Relaxed structures: ScYAlN3

Films of ScYAlN3 with (11-20) faces were cut to different thicknesses. Each has the bulk's composition, and bare surfaces. The in-plane lattice was held at the bulk's, and all atoms relaxed.

The (11-20) surface of ScYAlN3 (P3m1), 4.7 Å film, relaxed in LDA (Quantum ESPRESSO):
18
Lattice="7.6436 0 0 0 5.4642 0 0 0 16.1565" pbc="T T F"
Y 5.163 0.653 6.363
N 6.476 4.402 6.524
Sc 0.249 2.692 6.575
N 3.356 3.118 6.554
N 1.44 0.851 6.66
Al 2.451 4.709 6.805
N 3.783 0.208 8.078
N 6.466 1.687 8.078
Al 2.521 1.919 8.078
Y 5.013 3.474 8.078
N 1.241 3.644 8.078
Sc 0.035 5.396 8.078
Al 2.451 4.709 9.351
N 1.44 0.851 9.496
Sc 0.249 2.692 9.582
N 3.356 3.118 9.603
N 6.476 4.402 9.632
Y 5.163 0.653 9.794

The (11-20) surface of ScYAlN3 (P3m1), 6.3 Å film, relaxed in LDA (Quantum ESPRESSO):
24
Lattice="7.6436 0 0 0 5.4642 0 0 0 17.7348" pbc="T T F"
Y 5.151 0.804 6.269
N 3.487 3.027 6.541
N 1.398 0.723 6.623
Sc 0.104 2.768 6.591
N 6.486 4.478 6.558
Al 2.483 4.594 6.984
Al 2.53 1.82 7.586
N 6.421 1.763 7.818
N 3.788 0.221 7.851
N 1.267 3.531 8.037
Y 5.031 3.612 8
Sc 0.074 5.444 7.979
N 1.267 0.799 9.698
Y 5.031 0.88 9.735
Sc 0.074 2.712 9.756
N 3.788 2.953 9.884
N 6.421 4.495 9.917
Al 2.53 4.552 10.149
Al 2.483 1.861 10.751
Sc 0.104 0.036 11.144
N 1.398 3.455 11.112
N 3.487 0.295 11.193
N 6.486 1.746 11.177
Y 5.151 3.536 11.466

The (11-20) surface of ScYAlN3 (P3m1), 7.9 Å film, relaxed in LDA (Quantum ESPRESSO):
30
Lattice="7.6436 0 0 0 5.4642 0 0 0 19.3131" pbc="T T F"
Y 5.222 0.761 6.247
N 6.527 4.484 6.482
Sc 0.351 2.693 6.622
N 3.266 3.069 6.595
N 1.414 0.839 6.726
Al 2.462 4.709 6.931
N 3.828 0.2 7.857
N 6.485 1.767 7.892
Y 5.021 3.572 7.893
Al 2.555 1.821 8.037
Sc 0.026 5.426 8.038
N 1.262 3.646 8.203
N 1.458 0.795 9.657
Y 5.011 0.855 9.657
Sc 0.022 2.687 9.657
N 3.551 2.783 9.657
Al 2.304 4.382 9.657
N 6.359 4.487 9.657
N 1.262 3.646 11.11
Al 2.555 1.821 11.276
Sc 0.026 5.426 11.275
N 6.485 1.767 11.421
Y 5.021 3.572 11.42
N 3.828 0.2 11.456
Al 2.462 4.709 12.382
N 1.414 0.839 12.587
Sc 0.351 2.693 12.691
N 3.266 3.069 12.718
N 6.527 4.484 12.831
Y 5.222 0.761 13.066

The (11-20) surface of ScYAlN3 (P3m1), 9.5 Å film, relaxed in LDA (Quantum ESPRESSO):
36
Lattice="7.6436 0 0 0 5.4642 0 0 0 20.8914" pbc="T T F"
Y 5.321 0.775 6.181
N 3.346 3.161 6.521
N 6.59 4.472 6.479
Sc 0.335 2.748 6.655
N 1.441 0.885 6.772
Al 2.496 4.753 6.975
N 3.901 0.278 7.725
N 6.491 1.773 7.836
Al 2.654 1.944 7.826
Y 5.07 3.597 7.836
Sc 0.072 5.444 8.051
N 1.318 3.662 8.205
Y 4.938 0.839 9.624
N 3.51 2.697 9.637
N 1.238 0.691 9.748
Sc 7.609 2.642 9.684
N 6.347 4.476 9.699
Al 2.294 4.342 9.901
Al 2.294 1.61 10.991
N 1.238 3.423 11.143
N 6.347 1.744 11.192
Sc 7.609 5.374 11.207
Y 4.938 3.571 11.268
N 3.51 5.429 11.254
N 1.318 0.93 12.686
Sc 0.072 2.712 12.841
Y 5.07 0.865 13.055
N 6.491 4.505 13.056
Al 2.654 4.676 13.065
N 3.901 3.01 13.167
Al 2.496 2.021 13.917
N 1.441 3.617 14.119
Sc 0.335 0.016 14.237
N 3.346 0.429 14.37
N 6.59 1.74 14.412
Y 5.321 3.507 14.71
